Relaxed structures: Cu2SSe

A uniaxial stress strained Cu2SSe along [0001]. Positive strain is tensile. Indices refer to the conventional cell of the ordered crystal (P3m1). The atoms and the rest of the lattice relaxed, so that the only stress is the imposed one.

Cu2SSe (P3m1), -0.75% uniaxial strain along [0001], relaxed in PBE (VASP):
{"group": "P3m1", "cell": {"a": 3.893, "c": 16.997}, "sites": [["Cu", "1b", "1/3", "2/3", 0.1188], ["Cu", "1b", "1/3", "2/3", 0.3934], ["Cu", "1b", "1/3", "2/3", 0.7162], ["Cu", "1c", "2/3", "1/3", 0.2448], ["Cu", "1c", "2/3", "1/3", 0.6131], ["Cu", "1c", "2/3", "1/3", 0.9054], ["S", "1a", 0, 0, 0.4288], ["S", "1a", 0, 0, 0.9354], ["S", "1b", "1/3", "2/3", 0.254], ["Se", "1a", 0, 0, 0.0698], ["Se", "1a", 0, 0, 0.5632], ["Se", "1c", "2/3", "1/3", 0.7572]]}

Cu2SSe (P3m1), +0.75% uniaxial strain along [0001], relaxed in PBE (VASP):
{"group": "P3m1", "cell": {"a": 3.883, "c": 17.254}, "sites": [["Cu", "1b", "1/3", "2/3", 0.1198], ["Cu", "1b", "1/3", "2/3", 0.3931], ["Cu", "1b", "1/3", "2/3", 0.7153], ["Cu", "1c", "2/3", "1/3", 0.2442], ["Cu", "1c", "2/3", "1/3", 0.6138], ["Cu", "1c", "2/3", "1/3", 0.9056], ["S", "1a", 0, 0, 0.4294], ["S", "1a", 0, 0, 0.9362], ["S", "1b", "1/3", "2/3", 0.2539], ["Se", "1a", 0, 0, 0.0694], ["Se", "1a", 0, 0, 0.5625], ["Se", "1c", "2/3", "1/3", 0.7568]]}

Cu2SSe (P3m1), +1.5% uniaxial strain along [0001], relaxed in PBE (VASP):
{"group": "P3m1", "cell": {"a": 3.878, "c": 17.383}, "sites": [["Cu", "1b", "1/3", "2/3", 0.1203], ["Cu", "1b", "1/3", "2/3", 0.393], ["Cu", "1b", "1/3", "2/3", 0.7148], ["Cu", "1c", "2/3", "1/3", 0.244], ["Cu", "1c", "2/3", "1/3", 0.6141], ["Cu", "1c", "2/3", "1/3", 0.9058], ["S", "1a", 0, 0, 0.4297], ["S", "1a", 0, 0, 0.9367], ["S", "1b", "1/3", "2/3", 0.2539], ["Se", "1a", 0, 0, 0.0692], ["Se", "1a", 0, 0, 0.5621], ["Se", "1c", "2/3", "1/3", 0.7565]]}

Cu2SSe (P3m1), +1.5% uniaxial strain along [0001], other dimensions held, relaxed in PBE (VASP):
{"group": "P3m1", "cell": {"a": 3.887, "c": 17.383}, "sites": [["Cu", "1b", "1/3", "2/3", 0.12], ["Cu", "1b", "1/3", "2/3", 0.393], ["Cu", "1b", "1/3", "2/3", 0.7153], ["Cu", "1c", "2/3", "1/3", 0.2446], ["Cu", "1c", "2/3", "1/3", 0.6138], ["Cu", "1c", "2/3", "1/3", 0.9059], ["S", "1a", 0, 0, 0.4296], ["S", "1a", 0, 0, 0.9366], ["S", "1b", "1/3", "2/3", 0.2537], ["Se", "1a", 0, 0, 0.0692], ["Se", "1a", 0, 0, 0.5621], ["Se", "1c", "2/3", "1/3", 0.7562]]}
